Crystal record: NbAsO5 (Pnma)

NbAsO5 was modelled from TaAsO5 (Pnma) by replacing Ta by Nb.

VASP relaxed the cell in PBE, with PBE PAW potentials (O, As, Nb_sv), a 520 eV cutoff, Gaussian smearing of 0.02 eV. That geometry also served for the hybrid HSE06@PBE (GPAW) and r2SCAN (VASP). A copy was also relaxed with the machine-learned potential SevenNet-0+D3(BJ).

Computing times, on virtual CPUs of a shared server
Method | k-points | One run
PBE (VASP) | 4×3×2 | not given
r2SCAN (VASP) | 4×3×2 | not given
HSE06@PBE (GPAW) | 2×2×1 | 2.5 min on 8 CPUs
SevenNet-0+D3(BJ) | n/a | under 1 s on 1 CPU
One run is the wall time to compute the 28-atom cell from scratch, at fixed geometry with those k-points, plus any analysis of its bands, orbitals and charges, which differs between methods.

data_NbAsO5
_symmetry_space_group_name_H-M 'Pnma'
_symmetry_Int_Tables_number 62
_cell_length_a 11.789
_cell_length_b 5.567
_cell_length_c 6.944
_cell_angle_alpha 90
_cell_angle_beta 90
_cell_angle_gamma 90
loop_
_atom_site_label
_atom_site_fract_x
_atom_site_fract_y
_atom_site_fract_z
O1 0.2037 0.25 0.0172
O2 0.1224 0.0026 0.3466
O3 0.4141 0.25 0.1893
O4 0 0 0
As1 0.1537 0.75 0.4719
Nb1 0.0587 0.25 0.1594

Nb has 6 O at 1.91 to 2.04 Å; As has 4 O at 1.69 to 1.71 Å.

Band gap (eV): PBE gives 2.47, HSE06@PBE gives 4.41, r2SCAN gives 2.85
Formation energy (eV/atom): PBE gives −1.952, SevenNet-0+D3(BJ) gives −1.866
Volume per atom (Å³): PBE gives 16.27, SevenNet-0+D3(BJ) gives 16.30
Harmonic-mean electron mass (m_e): PBE gives 0.874

In PBE the gap is direct; the valence edge is mainly O p; the conduction edge is mainly Nb d.

At 0 K, SevenNet-0+D3(BJ) finds it unstable, with imaginary vibration at the zone centre (down to 67i cm⁻¹).